SrAg2Te2 (P-3m1)

SrAg2Te2 was built from SrAg2S2 (P-3m1) by replacing S by Te.

Method
We optimised the atoms and lattice with plane-wave r2SCAN in VASP, keeping the symmetry. We then ran the hybrid HSE06 (VASP) on the result. For comparison we relaxed it with PBEsol (Quantum ESPRESSO) and the machine-learned potential PET-OMat-S.

Computing times, on virtual CPUs of a shared Intel Xeon server
Method | k-points | One run
r2SCAN (VASP) | 6×6×3 | not given
PBEsol (Quantum ESPRESSO) | 6×6×3 | 2.4 min on 1 CPU
rSCAN (GPAW) | 6×6×3 | not given
MS1 (VASP) | 6×6×3 | not given
HSE06 (VASP) | 4×4×2 | not given
HSE12s (VASP) | 4×4×2 | not given
PET-OMat-S | n/a | under 1 s on 1 CPU
One run is the wall time to compute the 5-atom cell from scratch, at fixed geometry with those k-points, plus any analysis of its bands, orbitals and charges, which differs between methods.

Spin-orbit coupling is left out of the properties listed below, though the crystal holds Te.

Structure
The crystal is trigonal, P-3m1 (No. 164), with a = 4.697 Å, c = 7.715 Å. Its sites are Te 2d (2/3, 1/3, 0.249); Sr 1a (0, 0, 0); Ag 2d (1/3, 2/3, 0.377). Sr has 6 Te at 3.32 Å.

Stability
At 0 K, r2SCAN finds it unstable against strain.

Properties
Property | Method and value
Band gap (eV) | r2SCAN gives 1.37, HSE06 gives 1.72, PBEsol gives 0.82
Formation energy (eV/atom) | r2SCAN gives −0.866, PBEsol gives −0.695, PET-OMat-S gives −0.750
Volume per atom (Å³) | r2SCAN gives 29.47, PBEsol gives 28.10, PET-OMat-S gives 29.86
Harmonic-mean electron mass (m_e) | r2SCAN gives 0.137, PBEsol gives 0.095
Harmonic-mean hole mass (m_e) | r2SCAN gives 0.26, PBEsol gives 0.18
Highest TO phonon at Γ (cm⁻¹) | PBEsol gives 132, PET-OMat-S gives 124

In r2SCAN the gap is direct; the valence edge is mainly Te p and Ag d; the conduction edge is mainly Te s and Ag s.